Relaxed structures: Cd2Si2As3I3

In Cd2Si2As3I3, every As atom was replaced by P or Sb. Each began in the structure of Cd2Si2As3I3, and the atoms and the lattice relaxed within its symmetry.

Cd2Si2As3I3 (Cm), unstable to distortion according to a learned potential, relaxed in LDA (CP2K):
{"group": "Cm", "cell": {"a": 20.417, "b": 3.785, "c": 6.621, "beta": 98.92}, "sites": [["As", "2a", 0.0078, 0, 0.0004], ["As", "2a", 0.019, 0.5, 0.4875], ["As", "2a", 0.1465, 0.5, 0.9076], ["Cd", "2a", 0.4215, 0, 0.8143], ["Cd", "2a", 0.4244, 0.5, 0.3022], ["I", "2a", 0.1687, 0, 0.3902], ["I", "2a", 0.3248, 0, 0.0931], ["I", "2a", 0.3318, 0.5, 0.5925], ["Si", "2a", 0.0753, 0.5, 0.1754], ["Si", "2a", 0.0802, 0, 0.7369]]}

Cd2Si2P3I3 (Cm), unstable to distortion according to a learned potential, relaxed in LDA (CP2K):
{"group": "Cm", "cell": {"a": 20.846, "b": 3.682, "c": 6.44, "beta": 106.05}, "sites": [["Cd", "2a", 0.0703, 0, 0.723], ["Cd", "2a", 0.0789, 0.5, 0.1715], ["I", "2a", 0.1608, 0, 0.4669], ["I", "2a", 0.1859, 0.5, 0.9747], ["I", "2a", 0.33, 0.5, 0.5468], ["P", "2a", 0.3614, 0, 0.0475], ["P", "2a", 0.4771, 0, 0.521], ["P", "2a", 0.4884, 0.5, 0.002], ["Si", "2a", 0.4223, 0.5, 0.2442], ["Si", "2a", 0.425, 0, 0.8023]]}

Cd2Si2Sb3I3 (Cm), unstable to distortion according to a learned potential, relaxed in LDA (CP2K):
{"group": "Cm", "cell": {"a": 20.587, "b": 3.989, "c": 6.852, "beta": 96.34}, "sites": [["Cd", "2a", 0.4152, 0.5, 0.3015], ["Cd", "2a", 0.4154, 0, 0.8061], ["I", "2a", 0.171, 0, 0.3949], ["I", "2a", 0.3235, 0, 0.1055], ["I", "2a", 0.3281, 0.5, 0.6078], ["Sb", "2a", 0.0061, 0, 0.0036], ["Sb", "2a", 0.0141, 0.5, 0.4968], ["Sb", "2a", 0.1603, 0.5, 0.8955], ["Si", "2a", 0.0789, 0.5, 0.1726], ["Si", "2a", 0.0873, 0, 0.7157]]}

Cd2Si2Sb3I3 (Cm), held on the lattice of Cd2Si2As3I3, relaxed in rev-vdW-DF2 (VASP):
{"group": "Cm", "cell": {"a": 20.952, "b": 3.833, "c": 6.8, "beta": 100.44}, "sites": [["Cd", "2a", 0.4126, 0.5, 0.2799], ["Cd", "2a", 0.4144, 0, 0.7936], ["I", "2a", 0.1752, 0, 0.4284], ["I", "2a", 0.3162, 0, 0.0651], ["I", "2a", 0.3257, 0.5, 0.5711], ["Sb", "2a", 0.0077, 0, 0.0071], ["Sb", "2a", 0.0138, 0.5, 0.4956], ["Sb", "2a", 0.1636, 0.5, 0.9257], ["Si", "2a", 0.085, 0, 0.7335], ["Si", "2a", 0.0857, 0.5, 0.2]]}

Cd2Si2Sb3I3 (Cm), held on the lattice of Cd2Si2As3I3, relaxed in LDA (CP2K):
{"group": "Cm", "cell": {"a": 20.432, "b": 3.785, "c": 6.624, "beta": 99.2}, "sites": [["Cd", "2a", 0.413, 0.5, 0.2894], ["Cd", "2a", 0.4143, 0, 0.7965], ["I", "2a", 0.1747, 0, 0.4168], ["I", "2a", 0.3168, 0, 0.0805], ["I", "2a", 0.3233, 0.5, 0.5851], ["Sb", "2a", 0.0074, 0, 0.0052], ["Sb", "2a", 0.0135, 0.5, 0.4972], ["Sb", "2a", 0.1652, 0.5, 0.9142], ["Si", "2a", 0.0846, 0.5, 0.1893], ["Si", "2a", 0.0872, 0, 0.7258]]}
